Computed properties of AlW7 (P4/mmm)

AlW7 was built from TaW7 (P4/mmm) by replacing Ta by Al.

How was it computed?
The geometry is from r2SCAN (VASP, 450 eV cutoff) under symmetry constraints. Single-point runs followed with the hybrid HSE06 (VASP) and RPA@r2SCAN (VASP). Values from the machine-learned potential PET-OMat-S follow a separate relaxation.

Computing times, on virtual CPUs of a shared Intel Xeon server
Method | k-points | One run
r2SCAN (VASP) | 9×9×7 | not given
r2SCAN (GPAW) | 9×9×7 | 2.4 min on 8 CPUs
MS-PBEl (VASP) | 9×9×7 | not given
TPSS (VASP) | 9×9×7 | not given
HSE06 (VASP) | 8×8×6 | not given
HSE03 (VASP) | 8×8×6 | not given
RPA@r2SCAN (VASP) | n/a | not given
PET-OMat-S | n/a | under 1 s on 1 CPU
One run is the wall time to compute the 8-atom cell from scratch, at fixed geometry with those k-points, plus any analysis of its bands, orbitals and charges, which differs between methods. HSE06 (VASP) takes its exact exchange from every second k-point along each axis. HSE03 (VASP) takes its exact exchange from every second k-point along each axis. The RPA's time for a cell covers about twenty starts of its program, on the primitive cell and several k-meshes, which count as one run.

The RPA's numerical error is about 5 meV per atom in a crystal with a clear gap and 15 in one without, or at times three times that, so it doesn't resolve smaller differences. HSE06 tends to make a metal's bands too wide and its moments too large, so a GGA is often nearer to measurement. The density of states is a broadened average over interpolated bands, and can be 20% or more from the value at the Fermi level itself.

What does the calculation predict?
Property | Method and value
Formation energy (eV/atom) | r2SCAN gives 0.055, RPA@r2SCAN gives 0.073, PET-OMat-S gives 0.063
Volume per atom (Å³) | r2SCAN gives 15.79, PET-OMat-S gives 16.01
Bulk modulus (GPa) | PET-OMat-S gives 262
Density of states at E_F (states/eV per atom) | r2SCAN gives 0.54, HSE06 gives 0.38

It has no band gap in r2SCAN, and the states at the Fermi level are mainly W d. It has none in HSE06 or HSE03 either.

What is known of its stability?
At 0 K, PET-OMat-S finds no imaginary vibration in a supercell of 64 atoms. In r2SCAN it is unstable against its elements.

Where are the atoms?
The crystal is tetragonal (P4/mmm). Its primitive cell in POSCAR format:
AlW7
1.0
0 0 4.4476
-4.4476 0 0
0 -6.3864 0
Al W
1 7
Direct
0 0 0
0 0 0.5
0.5 0.5 0
0.5 0.5 0.5
0 0.5 0.2542
0 0.5 0.7458
0.5 0 0.2542
0.5 0 0.7458